Relaxed structures: Ag2Zn3Al2

One point defect at a time was put into Ag2Zn3Al2: Zn vacancy (next to 4 Ag, 3 Al and 5 Zn); Zn-on-Ag antisite; B interstitial. The perfect cell has 28 atoms. Its lattice was held, and the atoms relaxed.

Ag2Zn3Al2 (C2/m), relaxed in r2SCAN:
{"group": "C2/m", "cell": {"a": 8.633, "b": 3.875, "c": 6.568, "beta": 93.56}, "sites": [["Ag", "4i", 0.0732, 0.5, 0.7142], ["Al", "4i", 0.1415, 0, 0.4154], ["Zn", "2a", 0, 0, 0], ["Zn", "4i", 0.213, 0.5, 0.1322]]}

Ag2Zn3Al2 (C2/m), relaxed in PBEsol:
{"group": "C2/m", "cell": {"a": 8.601, "b": 3.77, "c": 6.696, "beta": 92.66}, "sites": [["Ag", "4i", 0.074, 0.5, 0.7141], ["Al", "4i", 0.1406, 0, 0.4136], ["Zn", "2a", 0, 0, 0], ["Zn", "4i", 0.2121, 0.5, 0.1291]]}

A neutral Zn vacancy (next to 4 Ag, 3 Al and 5 Zn) in Ag2Zn3Al2 (C2/m), 28-atom cell, relaxed in r2SCAN:
27
Lattice="0 7.7494 0 0.2929 3.8747 -6.5619 -8.632 0 0.1517" pbc="T T T"
Zn -4.037 5.839 -6.458
Zn -4.037 9.66 -6.458
Zn -2.24 3.875 -5.646
Zn -6.536 5.851 -5.64
Zn -2.24 7.749 -5.646
Zn -6.536 9.648 -5.64
Ag -0.436 5.793 -4.716
Ag -0.436 9.705 -4.716
Ag -4.75 7.749 -4.574
Ag -4.747 3.875 -4.54
Al -2.917 5.804 -3.757
Al -7.25 7.749 -3.809
Al -2.917 9.695 -3.757
Al -7.241 3.875 -3.682
Al -1.109 7.749 -2.762
Al -1.074 3.875 -2.675
Al -5.402 1.969 -2.527
Al -5.402 5.781 -2.527
Ag -7.899 1.918 -1.758
Ag -3.588 3.875 -1.757
Ag -7.899 5.831 -1.758
Ag -3.598 7.749 -1.813
Zn -1.803 1.916 -0.862
Zn -1.803 5.833 -0.862
Zn -6.102 7.749 -0.723
Zn -0.004 3.875 -0.062
Zn -0.006 7.749 -0.027

A neutral Zn vacancy (next to 4 Ag, 3 Al and 5 Zn) in Ag2Zn3Al2 (C2/m), 28-atom cell, relaxed in PBEsol:
27
Lattice="0 7.5406 0 0.2416 3.7703 -6.6919 -8.6006 0 0.0885" pbc="T T T"
Zn -2.286 3.77 -5.817
Zn -6.558 5.717 -5.813
Zn -2.279 7.541 -5.801
Zn -6.558 9.364 -5.813
Ag -0.47 5.644 -4.79
Ag -0.47 9.438 -4.79
Ag -4.773 3.77 -4.732
Ag -4.762 7.541 -4.689
Al -2.95 5.639 -3.888
Al -7.242 7.541 -3.89
Al -2.95 9.443 -3.888
Al -7.244 3.77 -3.825
Al -1.114 7.541 -2.787
Al -1.079 3.77 -2.734
Al -5.401 1.955 -2.612
Al -5.401 5.585 -2.612
Ag -3.598 7.541 -1.893
Ag -7.879 1.878 -1.825
Ag -3.56 3.77 -1.847
Ag -7.879 5.663 -1.825
Zn -1.797 1.866 -0.859
Zn -1.797 5.675 -0.859
Zn -6.082 7.541 -0.778
Zn -4.338 1.941 0.03
Zn -0.006 3.77 -0.035
Zn -4.338 5.6 0.03
Zn -0.003 7.541 -0.01

A neutral Zn-on-Ag antisite in Ag2Zn3Al2 (C2/m), 28-atom cell, relaxed in r2SCAN:
28
Lattice="0 7.7494 0 0.2929 3.8747 -6.5619 -8.632 0 0.1517" pbc="T T T"
Zn -4.038 5.791 -6.461
Zn -4.038 9.708 -6.461
Zn -2.267 3.875 -5.611
Zn -6.515 5.801 -5.574
Zn -2.236 7.749 -5.649
Zn -6.515 9.698 -5.574
Ag -0.426 5.81 -4.68
Ag -0.426 9.689 -4.68
Zn -4.734 3.875 -4.619
Ag -4.733 7.749 -4.592
Al -7.209 3.875 -3.751
Al -2.94 5.801 -3.767
Al -2.94 9.697 -3.767
Al -7.223 7.749 -3.698
Al -5.411 1.963 -2.661
Al -1.107 3.875 -2.726
Al -5.411 5.786 -2.661
Al -1.09 7.749 -2.706
Ag -7.921 1.952 -1.755
Ag -3.591 3.875 -1.784
Ag -7.921 5.798 -1.755
Ag -3.593 7.749 -1.792
Zn -1.803 1.926 -0.816
Zn -6.117 3.875 -0.768
Zn -1.803 5.823 -0.816
Zn -6.114 7.749 -0.765
Zn -0.004 3.875 -0.005
Zn -8.623 7.749 0.15

A neutral Zn-on-Ag antisite in Ag2Zn3Al2 (C2/m), 28-atom cell, relaxed in PBEsol:
28
Lattice="0 7.5406 0 0.2416 3.7703 -6.6919 -8.6006 0 0.0885" pbc="T T T"
Zn -4.072 5.649 -6.626
Zn -4.072 9.432 -6.626
Zn -2.307 3.77 -5.769
Zn -6.555 5.652 -5.769
Zn -2.274 7.541 -5.79
Zn -6.555 9.43 -5.769
Zn -4.768 3.77 -4.777
Ag -0.467 5.642 -4.774
Ag -0.467 9.439 -4.774
Ag -4.762 7.541 -4.723
Al -7.214 3.77 -3.882
Al -2.963 5.648 -3.874
Al -7.241 7.541 -3.857
Al -2.963 9.433 -3.874
Al -1.117 3.77 -2.763
Al -1.104 7.541 -2.755
Al -5.399 1.897 -2.73
Al -5.399 5.643 -2.73
Ag -7.9 1.895 -1.857
Ag -7.9 5.646 -1.857
Ag -3.584 3.77 -1.844
Ag -3.582 7.541 -1.834
Zn -1.787 1.877 -0.82
Zn -6.1 3.77 -0.826
Zn -1.787 5.664 -0.82
Zn -6.092 7.541 -0.809
Zn -0.004 3.77 -0.002
Zn -8.589 7.541 0.083

A neutral B interstitial in Ag2Zn3Al2 (C2/m), 28-atom cell, relaxed in r2SCAN:
29
Lattice="0 7.7494 0 0.2929 3.8747 -6.5619 -8.632 0 0.1517" pbc="T T T"
Zn -8.319 3.887 -6.295
Zn -8.319 7.836 -6.295
Zn -2.301 3.936 -5.745
Zn -2.301 7.786 -5.745
Zn -6.559 5.861 -5.562
Zn -6.513 9.736 -5.497
Ag -0.44 5.861 -4.671
Ag -0.39 9.736 -4.723
Ag -4.745 3.978 -4.587
Ag -4.745 7.745 -4.587
Al -3.064 9.736 -4.026
Al -2.946 5.861 -3.788
Al -7.242 3.95 -3.656
Al -7.242 7.773 -3.656
Al -5.45 1.987 -2.659
B -1.45 1.987 -2.678
Al -1.143 4.084 -2.659
Al -1.143 7.639 -2.659
Al -5.463 5.861 -2.633
Ag -3.685 3.964 -1.812
Ag -3.685 7.759 -1.812
Ag -7.886 1.987 -1.67
Ag -7.925 5.861 -1.66
Zn -1.845 5.861 -0.785
Zn -6.161 3.921 -0.73
Zn -6.161 7.802 -0.73
Zn -1.834 1.987 -0.637
Zn -4.383 1.987 0.005
Zn -4.412 5.861 0.032

A neutral B interstitial in Ag2Zn3Al2 (C2/m), 28-atom cell, relaxed in PBEsol:
29
Lattice="0 7.5406 0 0.2416 3.7703 -6.6919 -8.6006 0 0.0885" pbc="T T T"
Zn -4.129 9.474 -6.641
Zn -8.345 3.789 -6.524
Zn -8.345 7.618 -6.524
Zn -2.344 3.832 -5.874
Zn -2.344 7.575 -5.874
Zn -6.591 5.703 -5.748
Zn -6.546 9.474 -5.684
Ag -0.507 5.703 -4.831
Ag -0.45 9.474 -4.847
Ag -4.78 3.859 -4.697
Ag -4.78 7.548 -4.697
Al -3.059 9.474 -4.065
Al -2.999 5.703 -3.912
Al -7.272 3.847 -3.812
Al -7.272 7.56 -3.812
B -1.391 1.933 -2.767
Al -5.441 1.933 -2.713
Al -1.166 4.034 -2.739
Al -5.457 5.703 -2.691
Al -1.166 7.373 -2.739
Ag -3.667 3.865 -1.85
Ag -3.667 7.541 -1.85
Ag -7.874 1.933 -1.776
Ag -7.891 5.703 -1.748
Zn -6.128 3.815 -0.76
Zn -1.827 5.703 -0.779
Zn -6.128 7.592 -0.76
Zn -1.841 1.933 -0.724
Zn -4.364 1.933 -0.002
